Orthorhombic La4Mn3FeSi4 from first principles

The starting structure is that of LaMnSi (P4/nmm), with 1/4 of the Mn replaced by Fe in one ordered arrangement.

Method
Structure relaxed by PBEsol in the program Quantum ESPRESSO. Also run on that structure: LAK (VASP). Relaxed separately: the machine-learned potential PET-OMat-S.

Computing times, on virtual CPUs of a shared server
Method | k-points | One run
PBEsol (Quantum ESPRESSO) | 7×4×4 | 9.2 min on 16 CPUs
LAK (VASP) | 7×4×4 | not given
PET-OMat-S | n/a | under 1 s on 1 CPU
One run is the wall time to compute the 12-atom cell from scratch, at fixed geometry with those k-points, plus any analysis of its bands, orbitals and charges, which differs between methods.

The density of states is a broadened average over interpolated bands, and can be 20% or more from the value at the Fermi level itself. The formation energy's elemental references include antiferromagnetic fcc Mn. The spins were started parallel, and another order may lie lower.

Properties
Property | PBEsol | PET-OMat-S | LAK
Formation energy (eV/atom) | −0.535 | −0.527 | n/a
Spin moment per atom (μB) | 0.44 | n/a | 0.79
Volume per atom (Å³) | 19.68 | 20.81 | n/a
Bulk modulus (GPa) | n/a | 21 | n/a
Density of states within 0.4 eV of E_F (states/eV per atom) | 0.87 | n/a | 0.79

It has no band gap in PBEsol, and the states at the Fermi level are mainly Mn d and La d.

Stability
At 0 K, PET-OMat-S finds no imaginary vibration in a supercell of 24 atoms.

Structure
The crystal is orthorhombic (Pmm2). Its primitive cell in fractional coordinates:
a, b, c = 4.034, 8.026, 7.296 Å; α, β, γ = 90°, 90°, 90°
Si 0.5 0 0.1949
Si 0 0.2503 0.8306
Si 0.5 0.5 0.1475
Si 0 0.7497 0.8306
Mn 0 0 0.0105
Mn 0.5 0.2347 0
Mn 0.5 0.7653 0
Fe 0 0.5 0.9918
La 0.5 0 0.6722
La 0 0.2613 0.3177
La 0.5 0.5 0.6865
La 0 0.7387 0.3177